Computed properties of CaLaMn2O6 (Fm-3m)

CaLaMn2O6 was built from CaLaCo2O6 (Fm-3m) by replacing Co by Mn.

The geometry is from PBEsol (VASP, 520 eV cutoff) under symmetry constraints. Values from the machine-learned potential MACE-MPA-0 follow a separate relaxation.

Computing times, on virtual CPUs of a shared server
Method | k-points | One run
PBEsol (VASP) | 8×8×8 | 2.6 min on 2 CPUs
MACE-MPA-0 | n/a | under 1 s on 1 CPU
One run is the wall time to compute the 10-atom cell from scratch, at fixed geometry with those k-points, plus any analysis of its bands, orbitals and charges, which differs between methods.

A machine-learned potential finds that this structure, once disturbed, distorts and gains at least 50 meV per atom. The density of states is a broadened average over interpolated bands, and can be 20% or more from the value at the Fermi level itself. PBEsol often misses the gap of magnetic compounds like this one. The formation energy's elemental references include antiferromagnetic fcc Mn. Bulk CaLaMn2O6 was computed with parallel spins. At its relaxed geometry under PBEsol, the lower of two antiparallel starts ends within 15 meV per magnetic atom, so the true order is left open.

The crystal is cubic (Fm-3m). Its primitive cell in POSCAR format:
CaLaMn2O6
1.0
0 3.7927 3.7927
3.7927 0 3.7927
3.7927 3.7927 0
O Ca Mn La
6 1 2 1
Direct
0 0.5 0
0.5 0 0.5
0.5 0 0
0 0.5 0.5
0 0 0.5
0.5 0.5 0
0.5 0.5 0.5
0.25 0.25 0.25
0.75 0.75 0.75
0 0 0

Formation energy (eV/atom): PBEsol gives −2.574
Spin moment per atom (μB): PBEsol gives 0.69
Volume per atom (Å³): PBEsol gives 10.91, MACE-MPA-0 gives 11.65
Bulk modulus (GPa): MACE-MPA-0 gives 180
Density of states at E_F (states/eV per atom): PBEsol gives 0.19

It has no band gap in PBEsol, and the states at the Fermi level are mainly Mn d.

At 0 K, MACE-MPA-0 finds it unstable, with imaginary vibration at the zone centre (down to 205i cm⁻¹).